TaV2Co5 (I4/mmm)

The starting structure is a calculated one from the Alexandria database (agm006012250).

Method
Our DFT code relaxed the cell in PBEsol, with our DFT code's soft PAW datasets, plane waves to 420 eV, Gaussian smearing of 0.1 eV. That geometry also served for the hybrid HSE06 (our DFT code) and r2SCAN (VASP). A copy was also relaxed with the machine-learned potential MACE-MPA-0.

Computing times, on virtual CPUs of a shared AMD EPYC server
Method | k-points | One run
PBEsol (our DFT code) | 11×11×11 | 50 s on 1 CPU
r2SCAN (VASP) | 11×11×11 | not given
TM (VASP) | 11×11×11 | not given
HSE06 (our DFT code) | 10×10×10 | 92 s on 16 CPUs
MACE-MPA-0 | n/a | under 1 s on 1 CPU
One run is the wall time to compute the 8-atom cell from scratch, at fixed geometry with those k-points, plus any analysis of its bands, orbitals and charges, which differs between methods.

The properties listed below are for a state with no moment on Co. HSE06 tends to make a metal's bands too wide and its moments too large, so a GGA is often nearer to measurement. The density of states is a broadened average over interpolated bands, and can be 20% or more from the value at the Fermi level itself.

Structure
{"space_group": "I4/mmm (No. 139)", "abc_angstrom": [3.6, 3.6, 14.109], "angles": [90, 90, 90], "sites": [["V", "4e", 0, 0, 0.2463], ["Co", "2b", 0, 0, 0.5], ["Co", "8g", 0, 0.5, 0.128], ["Ta", "2a", 0, 0, 0]]}

Properties
Property | Method and value
Formation energy (eV/atom) | PBEsol gives −0.205, MACE-MPA-0 gives −0.159
Volume per atom (Å³) | PBEsol gives 11.43, MACE-MPA-0 gives 11.99
Bulk modulus (GPa) | PBEsol gives 260, MACE-MPA-0 gives 190
Density of states at E_F (states/eV per atom) | PBEsol gives 1.02, HSE06 gives 0.53, r2SCAN gives 0.90
Shear modulus (GPa) | PBEsol gives 113, MACE-MPA-0 gives 71
Debye temperature from elasticity (K) | PBEsol gives 485, MACE-MPA-0 gives 390
Highest phonon at Γ (cm⁻¹) | PBEsol gives 337, MACE-MPA-0 gives 256

It has no band gap in PBEsol, and the states at the Fermi level are mainly Co d and V d. It has none in HSE06 either.

Stability
At 0 K, PBEsol finds no imaginary vibration at the zone centre.